Relaxed structures: NiGe

Shear strain was applied to NiGe between [100] and [010]. The strain is the decrease of the right angle between them, in hundredths of a radian. Only the atoms relaxed in the strained cells.

NiGe (Pnma), +1.5% shear strain between [100] and [010], relaxed in PBE (VASP):
{"group": "P2_1/c", "cell": {"a": 3.484, "b": 5.845, "c": 5.399, "beta": 90.86}, "sites": [["Ge", "4e", 0.2498, 0.5874, 0.8098], ["Ni", "4e", 0.2501, 0.1906, 0.9942]]}

NiGe (Pnma), +3% shear strain between [100] and [010], relaxed in PBE (VASP):
{"group": "P2_1/c", "cell": {"a": 3.484, "b": 5.845, "c": 5.399, "beta": 91.72}, "sites": [["Ge", "4e", 0.2495, 0.5873, 0.81], ["Ni", "4e", 0.2503, 0.1905, 0.9943]]}

NiGe (Pnma), +4.5% shear strain between [100] and [010], relaxed in PBE (VASP):
{"group": "P2_1/c", "cell": {"a": 3.485, "b": 5.845, "c": 5.4, "beta": 92.58}, "sites": [["Ge", "4e", 0.2491, 0.5871, 0.8102], ["Ni", "4e", 0.2504, 0.1904, 0.9944]]}
